Computed properties of In4Ga3As7 (R3m)

The starting structure is that of InAs (F-43m), with 3/7 of the In replaced by Ga in one ordered arrangement.

Structure relaxed by PBEsol in a DFT program. Also run on that structure: the hybrid HSE06+D4. Relaxed separately: the machine-learned potential SevenNet-l3i5+D3(BJ).

Computing times, on virtual CPUs of a shared Intel Xeon (Granite Rapids) server
Method | k-points | One run
PBEsol | 7×7×1 | 3.2 min on 1 CPU
r2SCAN | 7×7×1 | 90 s on 1 CPU
HSE06+D4 | 4×4×1 | 4 min on 4 CPUs
SevenNet-l3i5+D3(BJ) | n/a | under 1 s on 1 CPU
One run is the wall time to compute the 14-atom cell from scratch, at fixed geometry with those k-points, plus any analysis of its bands, orbitals and charges, which differs between methods.

data_In4Ga3As7
_symmetry_space_group_name_H-M 'R3m'
_symmetry_Int_Tables_number 160
_cell_length_a 4.176
_cell_length_b 4.176
_cell_length_c 71.845
_cell_angle_alpha 90
_cell_angle_beta 90
_cell_angle_gamma 120
loop_
_atom_site_label
_atom_site_fract_x
_atom_site_fract_y
_atom_site_fract_z
Ga1 0 0 0.6771
Ga2 0 0 0.8214
Ga3 0 0 0.9658
As1 0 0 0
As2 0 0 0.7112
As3 0 0 0.4276
As4 0 0 0.1444
As5 0 0 0.8555
As6 0 0 0.572
As7 0 0 0.2887
In1 0 0 0.3911
In2 0 0 0.1077
In3 0 0 0.5355
In4 0 0 0.252

Property | Method and value
Band gap (eV) | PBEsol gives 0.00, HSE06+D4 gives 0.48
Formation energy (eV/atom) | PBEsol gives −0.218, SevenNet-l3i5+D3(BJ) gives −0.211
Volume per atom (Å³) | PBEsol gives 25.83, SevenNet-l3i5+D3(BJ) gives 26.13
Bulk modulus (GPa) | PBEsol gives 60, SevenNet-l3i5+D3(BJ) gives 57

It has no band gap in PBEsol. r2SCAN in a DFT program disagrees on the formation energy, giving −0.387 eV/atom. The tight-binding model GFN1-xTB has no result, as it failed a test of convergence.

The measured band gap is 0.7845 eV at 4 K (Clark et al., 1995; on samples of about this composition whose sites are disordered; on deposited layers), while HSE06+D4 gives 0.48 eV.

At 0 K, PBEsol finds no imaginary vibration at the zone centre.